Relaxed structures: Ge3SiO8

In Ge3SiO8, a fraction x of the Ge atoms was replaced by Sn. Every composition used one cell of 12 atoms with 3 of these sites, and the atoms and the lattice relaxed.

SnGe2SiO8 (Pm), relaxed in PBE:
{"group": "Pm", "cell": {"a": 4.492, "b": 2.942, "c": 9.055, "beta": 90.7}, "sites": [["Ge", "1a", 0, 0, 0.0116], ["Ge", "1b", 0.5012, 0.5, 0.2574], ["O", "1a", 0.2726, 0, 0.634], ["O", "1a", 0.3132, 0, 0.1607], ["O", "1a", 0.7058, 0, 0.3525], ["O", "1a", 0.7101, 0, 0.8521], ["O", "1b", 0.1862, 0.5, 0.4013], ["O", "1b", 0.1871, 0.5, 0.9164], ["O", "1b", 0.8058, 0.5, 0.106], ["O", "1b", 0.8217, 0.5, 0.5766], ["Si", "1a", 0.999, 0, 0.4893], ["Sn", "1b", 0.4972, 0.5, 0.7422]]}

Sn2GeSiO8 (P2/m), relaxed in PBE:
{"group": "P2/m", "cell": {"a": 4.591, "b": 3.03, "c": 9.201, "beta": 91.34}, "sites": [["Ge", "1a", 0, 0, 0], ["O", "2m", 0.2753, 0, 0.6377], ["O", "2m", 0.2973, 0, 0.1497], ["O", "2n", 0.1774, 0.5, 0.4138], ["O", "2n", 0.1828, 0.5, 0.9066], ["Si", "1c", 0, 0, 0.5], ["Sn", "2n", 0.4968, 0.5, 0.7425]]}

Sn3SiO8 (P2/m), unstable to distortion according to a learned potential, relaxed in PBE:
{"group": "P2/m", "cell": {"a": 4.653, "b": 3.123, "c": 9.401, "beta": 91.13}, "sites": [["O", "2m", 0.2699, 0, 0.6327], ["O", "2m", 0.314, 0, 0.1636], ["O", "2n", 0.1777, 0.5, 0.4161], ["O", "2n", 0.195, 0.5, 0.8975], ["Si", "1c", 0, 0, 0.5], ["Sn", "1a", 0, 0, 0], ["Sn", "2n", 0.4928, 0.5, 0.7319]]}
